Relaxed structures: Ba2ScAsO6

In Ba2ScAsO6, one O atom in 24 was replaced by N, F or S. All runs used one cell of 40 atoms, in which the atoms and the lattice relaxed.

Ba2ScAsO6 (Fm-3m), relaxed in HSE06:
{"group": "Fm-3m", "cell": {"a": 7.978}, "sites": [["As", "4b", 0, 0, 0.5], ["Ba", "8c", 0.25, 0.25, 0.25], ["O", "24e", 0, 0, 0.2666], ["Sc", "4a", 0, 0, 0]]}

N substituting for O in Ba2ScAsO6 (Fm-3m), 1 in 24, spin-polarized, relaxed in r2SCAN:
{"group": "P4mm", "cell": {"a": 8.017, "c": 8.024}, "sites": [["As", "1a", 0, 0, 0.5003], ["As", "1b", 0.5, 0.5, 0.5017], ["As", "2c", 0, 0.5, 0.9997], ["Ba", "4d", 0.2485, 0.2485, 0.2497], ["Ba", "4d", 0.2495, 0.2495, 0.7497], ["N", "1b", 0.5, 0.5, 0.2681], ["O", "1a", 0, 0, 0.2657], ["O", "1a", 0, 0, 0.734], ["O", "1b", 0.5, 0.5, 0.7323], ["O", "2c", 0, 0.5, 0.2332], ["O", "2c", 0, 0.5, 0.7665], ["O", "4e", 0, 0.2333, 0.5], ["O", "4e", 0, 0.2659, 0.9999], ["O", "4f", 0.2334, 0.5, 0.9992], ["O", "4f", 0.2637, 0.5, 0.5022], ["Sc", "1a", 0, 0, 0.999], ["Sc", "1b", 0.5, 0.5, 0.9974], ["Sc", "2c", 0, 0.5, 0.5002]]}

N substituting for O in Ba2ScAsO6 (Fm-3m), 1 in 24, spin-polarized, relaxed in PBEsol:
{"group": "P4mm", "cell": {"a": 7.979, "c": 7.981}, "sites": [["As", "1a", 0, 0, 0.5003], ["As", "1b", 0.5, 0.5, 0.5008], ["As", "2c", 0, 0.5, 0.9998], ["Ba", "4d", 0.2488, 0.2488, 0.2498], ["Ba", "4d", 0.2497, 0.2497, 0.7496], ["N", "1b", 0.5, 0.5, 0.2668], ["O", "1a", 0, 0, 0.2645], ["O", "1a", 0, 0, 0.7353], ["O", "1b", 0.5, 0.5, 0.7333], ["O", "2c", 0, 0.5, 0.2345], ["O", "2c", 0, 0.5, 0.7652], ["O", "4e", 0, 0.2346, 0.5], ["O", "4e", 0, 0.2647, 0.9999], ["O", "4f", 0.2347, 0.5, 0.9992], ["O", "4f", 0.2623, 0.5, 0.5022], ["Sc", "1a", 0, 0, 0.999], ["Sc", "1b", 0.5, 0.5, 0.9984], ["Sc", "2c", 0, 0.5, 0.5001]]}

N substituting for O in Ba2ScAsO6 (Fm-3m), 1 in 24, spin-polarized, relaxed in r2SCAN+rVV10:
{"group": "P4mm", "cell": {"a": 7.992, "c": 7.999}, "sites": [["As", "1a", 0, 0, 0.5003], ["As", "1b", 0.5, 0.5, 0.5016], ["As", "2c", 0, 0.5, 0.9997], ["Ba", "4d", 0.2486, 0.2486, 0.2497], ["Ba", "4d", 0.2496, 0.2496, 0.7497], ["N", "1b", 0.5, 0.5, 0.2677], ["O", "1a", 0, 0, 0.2656], ["O", "1a", 0, 0, 0.7341], ["O", "1b", 0.5, 0.5, 0.7324], ["O", "2c", 0, 0.5, 0.2334], ["O", "2c", 0, 0.5, 0.7663], ["O", "4e", 0, 0.2335, 0.5], ["O", "4e", 0, 0.2657, 0.9999], ["O", "4f", 0.2336, 0.5, 0.9992], ["O", "4f", 0.2636, 0.5, 0.5022], ["Sc", "1a", 0, 0, 0.999], ["Sc", "1b", 0.5, 0.5, 0.9975], ["Sc", "2c", 0, 0.5, 0.5002]]}

N substituting for O in Ba2ScAsO6 (Fm-3m), 1 in 24, spin-polarized, relaxed in HSE06:
{"group": "P4mm", "cell": {"a": 7.988, "c": 8.002}, "sites": [["As", "1a", 0, 0, 0.5001], ["As", "1b", 0.5, 0.5, 0.5025], ["As", "2c", 0, 0.5, 0.9997], ["Ba", "4d", 0.2486, 0.2486, 0.2496], ["Ba", "4d", 0.2494, 0.2494, 0.7497], ["N", "1b", 0.5, 0.5, 0.2685], ["O", "1a", 0, 0, 0.2663], ["O", "1a", 0, 0, 0.7334], ["O", "1b", 0.5, 0.5, 0.7322], ["O", "2c", 0, 0.5, 0.2327], ["O", "2c", 0, 0.5, 0.767], ["O", "4e", 0, 0.2329, 0.4999], ["O", "4e", 0, 0.2663, 0.9999], ["O", "4f", 0.233, 0.5, 0.9992], ["O", "4f", 0.2645, 0.5, 0.5022], ["Sc", "1a", 0, 0, 0.9992], ["Sc", "1b", 0.5, 0.5, 0.9966], ["Sc", "2c", 0, 0.5, 0.5004]]}

F substituting for O in Ba2ScAsO6 (Fm-3m), 1 in 24, spin-polarized, relaxed in r2SCAN:
{"group": "P4mm", "cell": {"a": 8.019, "c": 8.147}, "sites": [["As", "1a", 0, 0, 0.499], ["As", "1b", 0.5, 0.5, 0.521], ["As", "2c", 0, 0.5, 0.9997], ["Ba", "4d", 0.2457, 0.2457, 0.7503], ["Ba", "4d", 0.2502, 0.2502, 0.2509], ["F", "1b", 0.5, 0.5, 0.2265], ["O", "1a", 0, 0, 0.2656], ["O", "1a", 0, 0, 0.7337], ["O", "1b", 0.5, 0.5, 0.7374], ["O", "2c", 0, 0.5, 0.2314], ["O", "2c", 0, 0.5, 0.77], ["O", "4e", 0, 0.2321, 0.4989], ["O", "4e", 0, 0.2653, 0.0016], ["O", "4f", 0.2341, 0.5, 0.9989], ["O", "4f", 0.2562, 0.5, 0.5061], ["Sc", "1a", 0, 0, 0.0036], ["Sc", "1b", 0.5, 0.5, 0.9825], ["Sc", "2c", 0, 0.5, 0.501]]}

F substituting for O in Ba2ScAsO6 (Fm-3m), 1 in 24, spin-polarized, relaxed in PBEsol (doubtful):
{"group": "P4mm", "cell": {"a": 7.986, "c": 8.09}, "sites": [["As", "1a", 0, 0, 0.4997], ["As", "1b", 0.5, 0.5, 0.5192], ["As", "2c", 0, 0.5, 0.0004], ["Ba", "4d", 0.2463, 0.2463, 0.7502], ["Ba", "4d", 0.2493, 0.2493, 0.2512], ["F", "1b", 0.5, 0.5, 0.2319], ["O", "1a", 0, 0, 0.2646], ["O", "1a", 0, 0, 0.7357], ["O", "1b", 0.5, 0.5, 0.7404], ["O", "2c", 0, 0.5, 0.2327], ["O", "2c", 0, 0.5, 0.768], ["O", "4e", 0, 0.2333, 0.4996], ["O", "4e", 0, 0.2641, 0.001], ["O", "4f", 0.2355, 0.5, 0.9995], ["O", "4f", 0.255, 0.5, 0.5024], ["Sc", "1a", 0, 0, 0.0024], ["Sc", "1b", 0.5, 0.5, 0.9848], ["Sc", "2c", 0, 0.5, 0.5018]]}

F substituting for O in Ba2ScAsO6 (Fm-3m), 1 in 24, spin-polarized, relaxed in r2SCAN+rVV10:
{"group": "P4mm", "cell": {"a": 7.994, "c": 8.116}, "sites": [["As", "1a", 0, 0, 0.499], ["As", "1b", 0.5, 0.5, 0.5203], ["As", "2c", 0, 0.5, 0.9999], ["Ba", "4d", 0.2459, 0.2459, 0.7502], ["Ba", "4d", 0.2503, 0.2503, 0.251], ["F", "1b", 0.5, 0.5, 0.2272], ["O", "1a", 0, 0, 0.2655], ["O", "1a", 0, 0, 0.7341], ["O", "1b", 0.5, 0.5, 0.7374], ["O", "2c", 0, 0.5, 0.2317], ["O", "2c", 0, 0.5, 0.7694], ["O", "4e", 0, 0.2324, 0.499], ["O", "4e", 0, 0.2652, 0.0016], ["O", "4f", 0.2344, 0.5, 0.999], ["O", "4f", 0.2562, 0.5, 0.5059], ["Sc", "1a", 0, 0, 0.0032], ["Sc", "1b", 0.5, 0.5, 0.9826], ["Sc", "2c", 0, 0.5, 0.501]]}

F substituting for O in Ba2ScAsO6 (Fm-3m), 1 in 24, spin-polarized, relaxed in HSE06:
{"group": "P4mm", "cell": {"a": 7.988, "c": 8.138}, "sites": [["As", "1a", 0, 0, 0.4981], ["As", "1b", 0.5, 0.5, 0.5214], ["As", "2c", 0, 0.5, 0.9985], ["Ba", "4d", 0.2455, 0.2455, 0.7496], ["Ba", "4d", 0.2501, 0.2501, 0.2499], ["F", "1b", 0.5, 0.5, 0.2239], ["O", "1a", 0, 0, 0.2656], ["O", "1a", 0, 0, 0.7317], ["O", "1b", 0.5, 0.5, 0.7369], ["O", "2c", 0, 0.5, 0.2318], ["O", "2c", 0, 0.5, 0.7718], ["O", "4e", 0, 0.2319, 0.4977], ["O", "4e", 0, 0.2655, 0.0024], ["O", "4f", 0.2334, 0.5, 0.9994], ["O", "4f", 0.257, 0.5, 0.5105], ["Sc", "1a", 0, 0, 0.0037], ["Sc", "1b", 0.5, 0.5, 0.9814], ["Sc", "2c", 0, 0.5, 0.4974]]}

S substituting for O in Ba2ScAsO6 (Fm-3m), 1 in 24, relaxed in r2SCAN:
{"group": "P4mm", "cell": {"a": 8.017, "c": 8.265}, "sites": [["As", "1a", 0, 0, 0.4996], ["As", "1b", 0.5, 0.5, 0.5229], ["As", "2c", 0, 0.5, 0.9974], ["Ba", "4d", 0.2415, 0.2415, 0.2471], ["Ba", "4d", 0.2464, 0.2464, 0.7502], ["O", "1a", 0, 0, 0.2682], ["O", "1a", 0, 0, 0.7314], ["O", "1b", 0.5, 0.5, 0.7378], ["O", "2c", 0, 0.5, 0.2281], ["O", "2c", 0, 0.5, 0.7657], ["O", "4e", 0, 0.233, 0.4996], ["O", "4e", 0, 0.2637, 0.9982], ["O", "4f", 0.2311, 0.5, 0.9918], ["O", "4f", 0.2638, 0.5, 0.5169], ["S", "1b", 0.5, 0.5, 0.2597], ["Sc", "1a", 0, 0, 0.9939], ["Sc", "1b", 0.5, 0.5, 0.9757], ["Sc", "2c", 0, 0.5, 0.5068]]}

S substituting for O in Ba2ScAsO6 (Fm-3m), 1 in 24, relaxed in PBEsol:
{"group": "P4mm", "cell": {"a": 7.977, "c": 8.216}, "sites": [["As", "1a", 0, 0, 0.4993], ["As", "1b", 0.5, 0.5, 0.5224], ["As", "2c", 0, 0.5, 0.9973], ["Ba", "4d", 0.2417, 0.2417, 0.2469], ["Ba", "4d", 0.2464, 0.2464, 0.7498], ["O", "1a", 0, 0, 0.2659], ["O", "1a", 0, 0, 0.7328], ["O", "1b", 0.5, 0.5, 0.7388], ["O", "2c", 0, 0.5, 0.2308], ["O", "2c", 0, 0.5, 0.765], ["O", "4e", 0, 0.2342, 0.4991], ["O", "4e", 0, 0.2627, 0.9988], ["O", "4f", 0.2328, 0.5, 0.9926], ["O", "4f", 0.2624, 0.5, 0.5168], ["S", "1b", 0.5, 0.5, 0.2592], ["Sc", "1a", 0, 0, 0.9948], ["Sc", "1b", 0.5, 0.5, 0.9758], ["Sc", "2c", 0, 0.5, 0.5046]]}

S substituting for O in Ba2ScAsO6 (Fm-3m), 1 in 24, relaxed in r2SCAN+rVV10:
{"group": "P4mm", "cell": {"a": 7.992, "c": 8.23}, "sites": [["As", "1a", 0, 0, 0.4997], ["As", "1b", 0.5, 0.5, 0.5225], ["As", "2c", 0, 0.5, 0.9972], ["Ba", "4d", 0.2417, 0.2417, 0.2471], ["Ba", "4d", 0.2464, 0.2464, 0.75], ["O", "1a", 0, 0, 0.2673], ["O", "1a", 0, 0, 0.7317], ["O", "1b", 0.5, 0.5, 0.7377], ["O", "2c", 0, 0.5, 0.2295], ["O", "2c", 0, 0.5, 0.7658], ["O", "4e", 0, 0.2331, 0.4994], ["O", "4e", 0, 0.2637, 0.9986], ["O", "4f", 0.2314, 0.5, 0.9923], ["O", "4f", 0.2635, 0.5, 0.5166], ["S", "1b", 0.5, 0.5, 0.2595], ["Sc", "1a", 0, 0, 0.9948], ["Sc", "1b", 0.5, 0.5, 0.9757], ["Sc", "2c", 0, 0.5, 0.5049]]}

S substituting for O in Ba2ScAsO6 (Fm-3m), 1 in 24, relaxed in HSE06:
{"group": "P4mm", "cell": {"a": 7.986, "c": 8.251}, "sites": [["As", "1a", 0, 0, 0.4996], ["As", "1b", 0.5, 0.5, 0.5238], ["As", "2c", 0, 0.5, 0.9975], ["Ba", "4d", 0.2414, 0.2414, 0.2467], ["Ba", "4d", 0.2464, 0.2464, 0.7503], ["O", "1a", 0, 0, 0.2694], ["O", "1a", 0, 0, 0.7305], ["O", "1b", 0.5, 0.5, 0.7383], ["O", "2c", 0, 0.5, 0.2262], ["O", "2c", 0, 0.5, 0.7661], ["O", "4e", 0, 0.2327, 0.4996], ["O", "4e", 0, 0.2639, 0.9978], ["O", "4f", 0.2307, 0.5, 0.9913], ["O", "4f", 0.2644, 0.5, 0.5175], ["S", "1b", 0.5, 0.5, 0.2604], ["Sc", "1a", 0, 0, 0.9929], ["Sc", "1b", 0.5, 0.5, 0.9758], ["Sc", "2c", 0, 0.5, 0.5085]]}
